In2Ga3As5 (C2)

The starting structure is that of GaAs (F-43m), with 2/5 of the Ga replaced by In in one ordered arrangement.

How was it computed?
We optimised the atoms and lattice with plane-wave PBEsol in GPAW, keeping the symmetry. We then ran the hybrid PBE0@PBE (GPAW) on the result. For comparison we relaxed it with the machine-learned potential PET-OMat-S.

Computing times, on virtual CPUs of a shared server
Method | k-points | One run
PBEsol (GPAW) | 5×5×4 | 5.7 min on 2 CPUs
PBE0@PBE (GPAW) | 3×3×2 | 2.9 min on 2 CPUs
PET-OMat-S | n/a | under 1 s on 1 CPU
One run is the wall time to compute the 10-atom cell from scratch, at fixed geometry with those k-points, plus any analysis of its bands, orbitals and charges, which differs between methods.

Where are the atoms?
{"space_group": "C2 (No. 5)", "abc_angstrom": [13.031, 5.846, 9.217], "angles": [90, 134.81, 90], "sites": [["Ga", "4c", 0.396, 0.3999, 0.1931], ["Ga", "2a", 0, 0.4018, 0], ["As", "4c", 0.1946, 0.1639, 0.0865], ["As", "4c", 0.0871, 0.6503, 0.2842], ["As", "2b", 0, 0.1204, 0.5], ["In", "4c", 0.1999, 0.3998, 0.6036]]}

In has 4 As at 2.62 to 2.63 Å; Ga has 4 As at 2.46 to 2.48 Å.

What does the calculation predict?
Property | Method and value
Band gap (eV) | PBEsol gives 0.04, PBE0@PBE gives 1.35
Formation energy (eV/atom) | PBEsol gives −0.261, PET-OMat-S gives −0.283
Volume per atom (Å³) | PBEsol gives 24.91, PET-OMat-S gives 26.01
Bulk modulus (GPa) | PET-OMat-S gives 54
Highest TO phonon at Γ (cm⁻¹) | PET-OMat-S gives 241

The PBEsol gap is so narrow that the bands may be crossed or inverted.

What is known of its stability?
At 0 K, PBEsol in the program VASP finds no imaginary vibration at the zone centre.